Relaxed structures: SrHfSb2Te2

In strained SrHfSb2Te2, one Te atom in 8 (13-fold site) was replaced by P or S. All runs used one cell of 24 atoms, in which the atoms and the lattice normal to the strained plane relaxed.

SrHfSb2Te2 (Pmm2), under -0.75% of biaxial strain in the (100) plane (on the ordered crystal's own axes), relaxed in PBEsol (VASP):
{"group": "Pmm2", "cell": {"a": 4.193, "b": 4.242, "c": 9.208}, "sites": [["Hf", "1c", 0.5, 0, 0.7306], ["Sb", "1a", 0, 0, 0.9746], ["Sb", "1d", 0.5, 0.5, 0.9757], ["Sr", "1b", 0, 0.5, 0.2761], ["Te", "1b", 0, 0.5, 0.6322], ["Te", "1c", 0.5, 0, 0.4107]]}

SrHfSb2Te2 (Pmm2), under -0.75% of biaxial strain in the (100) plane (on the ordered crystal's own axes), relaxed in PBE (CP2K):
{"group": "Pmm2", "cell": {"a": 4.193, "b": 4.418, "c": 9.208}, "sites": [["Hf", "1d", 0.5, 0.5, 0.7282], ["Sb", "1b", 0, 0.5, 0.9768], ["Sb", "1c", 0.5, 0, 0.9765], ["Sr", "1a", 0, 0, 0.2788], ["Te", "1a", 0, 0, 0.6335], ["Te", "1d", 0.5, 0.5, 0.4061]]}

P substituting for Te (13-fold site) in SrHfSb2Te2 (Pmm2), under -0.75% of biaxial strain in the (100) plane (on the ordered crystal's own axes), 1 in 8, relaxed in PBEsol (VASP):
{"group": "Fmm2", "cell": {"a": 8.55, "b": 16.773, "c": 18.417}, "sites": [["Hf", "16e", 0.2134, 0.1031, 0.8624], ["P", "4a", 0, 0, 0.8306], ["Sb", "8b", 0.25, 0.25, 0.4681], ["Sb", "8c", 0, 0.1221, 0.9938], ["Sb", "8c", 0, 0.1258, 0.4792], ["Sb", "8d", 0.2489, 0, 0.4985], ["Sr", "4a", 0, 0, 0.1431], ["Sr", "4a", 0, 0, 0.6512], ["Sr", "8c", 0, 0.2479, 0.6332], ["Te", "4a", 0, 0, 0.3176], ["Te", "8c", 0, 0.2288, 0.8185], ["Te", "16e", 0.246, 0.1284, 0.2064]]}

P substituting for Te (13-fold site) in SrHfSb2Te2 (Pmm2), under -0.75% of biaxial strain in the (100) plane (on the ordered crystal's own axes), 1 in 8, relaxed in PBE (CP2K):
{"group": "Fmm2", "cell": {"a": 8.954, "b": 16.773, "c": 18.417}, "sites": [["Hf", "16e", 0.205, 0.1044, 0.8607], ["P", "4a", 0, 0, 0.8287], ["Sb", "8b", 0.25, 0.25, 0.4721], ["Sb", "8c", 0, 0.1221, 0.9948], ["Sb", "8c", 0, 0.1269, 0.4801], ["Sb", "8d", 0.2481, 0, 0.997], ["Sr", "4a", 0, 0, 0.1448], ["Sr", "4a", 0, 0, 0.6501], ["Sr", "8c", 0, 0.2482, 0.6358], ["Te", "4a", 0, 0, 0.3202], ["Te", "8c", 0, 0.2294, 0.8186], ["Te", "16e", 0.2473, 0.1268, 0.2042]]}

S substituting for Te (13-fold site) in SrHfSb2Te2 (Pmm2), under -0.75% of biaxial strain in the (100) plane (on the ordered crystal's own axes), 1 in 8, relaxed in PBEsol (VASP):
{"group": "Fmm2", "cell": {"a": 8.409, "b": 16.773, "c": 18.417}, "sites": [["Hf", "16e", 0.2303, 0.1155, 0.8634], ["S", "4a", 0, 0, 0.8257], ["Sb", "8b", 0.25, 0.25, 0.4799], ["Sb", "8c", 0, 0.1238, 0.99], ["Sb", "8c", 0, 0.1244, 0.484], ["Sb", "8d", 0.2496, 0, 0.9927], ["Sr", "4a", 0, 0, 0.14], ["Sr", "4a", 0, 0, 0.6472], ["Sr", "8c", 0, 0.2494, 0.6355], ["Te", "4a", 0, 0, 0.3155], ["Te", "8c", 0, 0.2467, 0.8156], ["Te", "16e", 0.2494, 0.1262, 0.2057]]}

S substituting for Te (13-fold site) in SrHfSb2Te2 (Pmm2), under -0.75% of biaxial strain in the (100) plane (on the ordered crystal's own axes), 1 in 8, relaxed in PBE (CP2K):
{"group": "Fmm2", "cell": {"a": 8.847, "b": 16.773, "c": 18.417}, "sites": [["Hf", "16e", 0.2171, 0.112, 0.138], ["S", "4a", 0, 0, 0.1742], ["Sb", "8b", 0.25, 0.25, 0.0212], ["Sb", "8c", 0, 0.123, 0.0077], ["Sb", "8c", 0, 0.1255, 0.5182], ["Sb", "8d", 0.2476, 0, 0.0061], ["Sr", "4a", 0, 0, 0.3519], ["Sr", "4a", 0, 0, 0.8577], ["Sr", "8c", 0, 0.2487, 0.3628], ["Te", "4a", 0, 0, 0.6824], ["Te", "8c", 0, 0.2379, 0.1829], ["Te", "16e", 0.2491, 0.1253, 0.7961]]}
